Computed properties of CsMnO2 (Fd-3m)

This crystal was derived from CsFeO2 (Fd-3m) by replacing Fe by Mn.

Our DFT code relaxed the cell in r2SCAN, with our DFT code's soft PAW datasets, plane waves to 500 eV, Gaussian smearing of 0.1 eV. A copy was also relaxed with PBEsol (our DFT code) and the machine-learned potential MACE-MPA-0.

Computing times, on virtual CPUs of a shared AMD EPYC server
Method | k-points | One run
r2SCAN (our DFT code) | 7×7×7 | 38 s on 1 CPU
r2SCAN (VASP) | 7×7×7 | not given
PBEsol (our DFT code) | 7×7×7 | 25 s on 1 CPU
HLE17 (VASP) | 7×7×7 | not given
r2SCAN+rVV10 (our DFT code) | 7×7×7 | 23 s on 1 CPU
HSE06 (our DFT code) | 7×7×7 | 44 s on 12 CPUs
MACE-MPA-0 | n/a | under 1 s on 1 CPU
PBEsol+DMFT (w2dynamics) | 10×10×10 | not given
One run is the wall time to compute the 8-atom cell from scratch, at fixed geometry with those k-points, plus any analysis of its bands, orbitals and charges, which differs between methods. DMFT's k-points and times are for primitive cells, which can have fewer atoms, and one run covers its bands and all the iterations of its loop.

A machine-learned potential finds that this structure, once disturbed, distorts and gains at least 30 meV per atom. The formation energy's elemental references include antiferromagnetic fcc Mn. Bulk CsMnO2 was computed with parallel spins. At its relaxed geometry under PBEsol, the lower of two antiparallel starts ends within 15 meV per magnetic atom, so the true order is left open.

The crystal is cubic, Fd-3m (No. 227, origin choice 1), with a = 8.569 Å. Its sites are O 16d (0.125, 0.125, 0.625); Mn 8b (0, 0, 1/2); Cs 8a (0, 0, 0).

Formation energy (eV/atom): r2SCAN gives −1.841, PBEsol gives −1.553
Spin moment per atom (μB): r2SCAN gives 1.00, PBEsol gives 1.00
Volume per atom (Å³): r2SCAN gives 19.66, PBEsol gives 19.24, MACE-MPA-0 gives 21.19
Bulk modulus (GPa): MACE-MPA-0 gives 62

It has no band gap in r2SCAN, and the states at the Fermi level are mainly Mn d and O p. It has none in HSE06 either. The hybrid HSE06 in the program VASP has no result, as it failed a test of convergence. Dynamical mean-field theory (PBEsol+DMFT in w2dynamics; U = 6.8 eV and J = 0.76 eV on Mn d; a static U of 8 eV on O p) describes the paramagnet at 600 K. Such results depend on U and J, and some true Mott insulators stay metals. The paramagnet is a bad metal, in which d electrons of Mn scatter too strongly to form quasiparticles, so it has no mass enhancement. It has unscreened d moments of up to 3.8 μB.

At 0 K, PBEsol finds it unstable, with imaginary vibration at the zone centre (down to 170i cm⁻¹).